Relaxed structures: Ga2NAs

The outermost plane of As on both faces of a (11-20) film of Ga2NAs was replaced by P or Sb. The film has 16 atoms in its cell. They relaxed, at the in-plane lattice that an earlier step gave it.

A (11-20) film of Ga2NAs, about 7 Å thick (on the ordered crystal's own axes), relaxed in PBEsol (VASP):
16
Lattice="6.0267 0 0 0 6.1836 0 0 0 18.3557" pbc="T T F"
As 5.227 2.954 5.855
Ga 0.286 4.845 6.803
Ga 3.125 3.374 7.052
N 2.128 4.979 7.059
Ga 0.24 2.2 7.996
N 2.209 2.089 8.233
Ga 2.681 0.087 8.351
As 5.198 0.085 8.361
Ga 2.681 3.179 10.005
As 5.198 3.176 9.995
N 2.209 5.181 10.122
Ga 0.24 5.292 10.359
Ga 3.125 0.282 11.304
N 2.128 1.887 11.297
Ga 0.286 1.753 11.553
As 5.227 6.045 12.5

A (11-20) film of Ga2NAs, about 7 Å thick (on the ordered crystal's own axes), with P for the outermost As, relaxed in PBEsol (VASP):
16
Lattice="6.0267 0 0 0 6.1836 0 0 0 19.6461" pbc="T T F"
P 5.219 2.993 6.649
Ga 0.281 4.825 7.462
Ga 3.156 3.377 7.719
N 2.125 4.962 7.702
Ga 0.232 2.201 8.647
N 2.207 2.087 8.871
Ga 2.676 0.083 8.987
As 5.197 0.085 8.991
Ga 2.676 3.174 10.659
As 5.197 3.177 10.656
N 2.207 5.179 10.775
Ga 0.232 5.293 10.999
Ga 3.156 0.285 11.927
N 2.125 1.87 11.944
Ga 0.281 1.733 12.184
P 5.219 6.085 12.997

A (11-20) film of Ga2NAs, about 7 Å thick (on the ordered crystal's own axes), with P for the outermost As, relaxed in rev-vdW-DF2 (CP2K):
16
Lattice="6.0267 0 0 0 6.1836 0 0 0 19.6461" pbc="T T F"
P 5.241 2.968 6.565
Ga 0.274 4.845 7.394
Ga 3.167 3.364 7.646
N 2.137 4.98 7.644
Ga 0.213 2.203 8.624
N 2.206 2.099 8.865
Ga 2.665 0.083 8.988
As 5.19 0.071 8.986
Ga 2.665 3.175 10.658
As 5.19 3.163 10.66
N 2.206 5.191 10.781
Ga 0.213 5.294 11.022
Ga 3.167 0.272 12
N 2.137 1.888 12.002
Ga 0.274 1.753 12.252
P 5.241 6.059 13.081

A (11-20) film of Ga2NAs, about 7 Å thick (on the ordered crystal's own axes), with Sb for the outermost As, relaxed in PBEsol (VASP):
16
Lattice="6.0267 0 0 0 6.1836 0 0 0 19.6461" pbc="T T F"
Sb 5.236 2.893 6.234
Ga 0.298 4.888 7.423
Ga 3.064 3.364 7.657
N 2.134 5.006 7.707
Ga 0.253 2.195 8.625
N 2.214 2.092 8.891
Ga 2.691 0.093 9.012
As 5.202 0.082 9.034
Ga 2.691 3.185 10.634
As 5.202 3.173 10.612
N 2.214 5.184 10.755
Ga 0.253 5.286 11.021
N 2.134 1.914 11.939
Ga 3.064 0.273 11.989
Ga 0.298 1.796 12.224
Sb 5.236 5.985 13.412
